Relaxed structures: Al6P5As

One point defect at a time was put into Al6P5As: Al vacancy (site 2 of 6); P vacancy (site 3 of 5). The perfect cell has 24 atoms. Its lattice was held, and the atoms relaxed.

A neutral Al vacancy (site 2 of 6) in Al6P5As (Pm), 24-atom cell, spin-polarized, relaxed in PBEsol (VASP):
23
Lattice="-6.7395 3.8952 -0.002 6.7395 3.8952 0.002 -0.0028 -3.8952 -9.533" pbc="T T T"
Al 3.344 1.948 -9.483
P 0.029 -0.007 -7.166
P -3.354 1.948 -7.248
P 0.029 3.902 -7.166
P 3.358 1.948 -7.122
Al -1.13 1.948 -6.475
Al -1.12 -1.948 -6.421
Al -4.46 0.036 -6.391
Al 2.28 -0.036 -6.389
P 2.247 -0.013 -3.988
As -1.144 1.948 -3.992
As 5.614 1.948 -3.968
P 2.247 3.909 -3.988
Al 1.183 1.948 -3.17
Al -5.572 1.948 -3.147
Al -2.309 3.906 -3.085
Al 4.431 3.884 -3.083
P 1.081 1.948 -0.817
P 1.125 5.843 -0.781
P -2.265 3.881 -0.731
P 4.475 3.91 -0.729
Al 0 3.902 -0.002
Al 0 7.784 -0.002

A neutral P vacancy (site 3 of 5) in Al6P5As (Pm), 24-atom cell, relaxed in PBEsol (VASP):
23
Lattice="-6.7395 3.8952 -0.002 6.7395 3.8952 0.002 -0.0028 -3.8952 -9.533" pbc="T T T"
Al -0.159 3.895 -9.137
P 0.002 0 -7.211
P 3.365 1.928 -7.173
P -3.374 1.967 -7.175
Al -1.035 -2.063 -6.616
Al -1.035 2.063 -6.616
Al 2.218 0 -6.353
Al -4.264 0 -6.227
As 5.65 1.913 -4.107
As -1.09 1.982 -4.109
P 2.246 0 -3.97
P 2.249 3.895 -3.863
Al -2.209 0 -3.177
Al -2.271 3.895 -3.165
Al 1.136 1.906 -3.103
Al -5.603 1.989 -3.105
P -2.266 3.895 -0.788
P 1.032 1.856 -0.709
P 4.462 3.895 -0.749
P 1.032 5.934 -0.709
Al 3.303 1.937 -0.024
Al 0.01 3.895 -0.039
Al 3.303 5.853 -0.024
